Relaxed structures: CeO2

The amount of N in CeO2 was varied, by putting it in place of one O atom in cells of 24, 12 and 6 atoms. In each cell the atoms and the lattice relaxed.

N substituting for O in CeO2 (Fm-3m), 6.25% N, spin-polarized, relaxed in PBE (VASP):
{"group": "F-43m", "cell": {"a": 10.945}, "sites": [["Ce", "16e", 0.1252, 0.1252, 0.6252], ["Ce", "16e", 0.1255, 0.1255, 0.1255], ["N", "4a", 0, 0, 0], ["O", "4b", 0, 0, 0.5], ["O", "4c", 0.25, 0.25, 0.25], ["O", "4d", 0.25, 0.25, 0.75], ["O", "24f", 0, 0, 0.2501], ["O", "24g", 0.0007, 0.25, 0.75]]}

N substituting for O in CeO2 (Fm-3m), 12.5% N, spin-polarized, relaxed in PBE (VASP):
{"group": "P-43m", "cell": {"a": 5.483}, "sites": [["Ce", "4e", 0.2523, 0.2523, 0.2523], ["N", "1a", 0, 0, 0], ["O", "1b", 0.5, 0.5, 0.5], ["O", "3c", 0, 0.5, 0.5], ["O", "3d", 0, 0, 0.5]]}

N substituting for O in CeO2 (Fm-3m), 25% N, spin-polarized, relaxed in PBE (VASP):
6
Lattice="0 -2.7606 -2.7606 0 -2.7606 2.7606 -5.4467 0 0" pbc="T T T"
N -4.085 -1.38 -1.38
O -1.362 -1.38 -1.38
Ce -2.715 -2.761 0
Ce -0.008 0 0
O -4.085 -1.38 1.38
O -1.362 -1.38 1.38
